Relaxed structures: LaTaO4

In LaTaO4, every La atom was replaced by Y or Lu. Each began in the structure of LaTaO4, and the atoms and the lattice relaxed within its symmetry.

LaTaO4 (Cmc21), relaxed in HSEsol:
{"group": "Cmc2_1", "cell": {"a": 3.921, "b": 14.585, "c": 5.596}, "sites": [["La", "4a", 0, 0.1718, 0.0123], ["O", "4a", 0, 0.0869, 0.4296], ["O", "4a", 0, 0.3009, 0.7574], ["O", "4a", 0, 0.3361, 0.231], ["O", "4a", 0, 0.4688, 0.6203], ["Ta", "4a", 0, 0.4147, 0.9634]]}

YTaO4 (Cmc21), unstable to distortion according to a learned potential, relaxed in HSEsol:
{"group": "Cmc2_1", "cell": {"a": 3.82, "b": 15.036, "c": 5.358}, "sites": [["O", "4a", 0, 0.099, 0.4077], ["O", "4a", 0, 0.2993, 0.7441], ["O", "4a", 0, 0.3328, 0.2416], ["O", "4a", 0, 0.4765, 0.6294], ["Ta", "4a", 0, 0.4145, 0.9648], ["Y", "4a", 0, 0.1927, 0.0263]]}

LuTaO4 (Cmc21), relaxed in HSE06:
{"group": "Cmc2_1", "cell": {"a": 3.806, "b": 15.401, "c": 5.361}, "sites": [["Lu", "4a", 0, 0.1996, 0.0298], ["O", "4a", 0, 0.1016, 0.3981], ["O", "4a", 0, 0.2991, 0.7398], ["O", "4a", 0, 0.3316, 0.24], ["O", "4a", 0, 0.4826, 0.6421], ["Ta", "4a", 0, 0.4143, 0.9642]]}

LuTaO4 (Cmc21), relaxed in PBEsol:
{"group": "Cmc2_1", "cell": {"a": 3.802, "b": 15.343, "c": 5.335}, "sites": [["Lu", "4a", 0, 0.2002, 0.0329], ["O", "4a", 0, 0.1025, 0.3958], ["O", "4a", 0, 0.2979, 0.7393], ["O", "4a", 0, 0.3311, 0.2429], ["O", "4a", 0, 0.4815, 0.6391], ["Ta", "4a", 0, 0.4139, 0.9641]]}

LuTaO4 (Cmc21), relaxed in HSEsol:
{"group": "Cmc2_1", "cell": {"a": 3.788, "b": 15.211, "c": 5.312}, "sites": [["Lu", "4a", 0, 0.1985, 0.0309], ["O", "4a", 0, 0.1019, 0.3988], ["O", "4a", 0, 0.2985, 0.7408], ["O", "4a", 0, 0.3316, 0.2426], ["O", "4a", 0, 0.4803, 0.6365], ["Ta", "4a", 0, 0.4141, 0.9644]]}

YTaO4 (Cmc21), held on the lattice of LaTaO4, relaxed in HSE06:
{"group": "Cmc2_1", "cell": {"a": 3.94, "b": 14.799, "c": 5.637}, "sites": [["O", "4a", 0, 0.0965, 0.4061], ["O", "4a", 0, 0.2985, 0.7461], ["O", "4a", 0, 0.3326, 0.2265], ["O", "4a", 0, 0.4772, 0.633], ["Ta", "4a", 0, 0.415, 0.9607], ["Y", "4a", 0, 0.1936, 0.0415]]}

YTaO4 (Cmc21), held on the lattice of LaTaO4, relaxed in PBEsol:
{"group": "Cmc2_1", "cell": {"a": 3.941, "b": 14.664, "c": 5.602}, "sites": [["O", "4a", 0, 0.0966, 0.0928], ["O", "4a", 0, 0.297, 0.754], ["O", "4a", 0, 0.3323, 0.2692], ["O", "4a", 0, 0.4747, 0.8721], ["Ta", "4a", 0, 0.4144, 0.5395], ["Y", "4a", 0, 0.1922, 0.4584]]}

YTaO4 (Cmc21), held on the lattice of LaTaO4, relaxed in r2SCAN:
{"group": "Cmc2_1", "cell": {"a": 3.952, "b": 14.713, "c": 5.649}, "sites": [["O", "4a", 0, 0.0957, 0.4084], ["O", "4a", 0, 0.2977, 0.7471], ["O", "4a", 0, 0.3331, 0.2285], ["O", "4a", 0, 0.4748, 0.6282], ["Ta", "4a", 0, 0.4149, 0.9614], ["Y", "4a", 0, 0.1914, 0.0404]]}

YTaO4 (Cmc21), held on the lattice of LaTaO4, relaxed in HSEsol:
{"group": "Cmc2_1", "cell": {"a": 3.921, "b": 14.584, "c": 5.596}, "sites": [["O", "4a", 0, 0.0962, 0.4071], ["O", "4a", 0, 0.2976, 0.7474], ["O", "4a", 0, 0.3326, 0.2292], ["O", "4a", 0, 0.4747, 0.6287], ["Ta", "4a", 0, 0.4146, 0.9608], ["Y", "4a", 0, 0.1915, 0.0408]]}
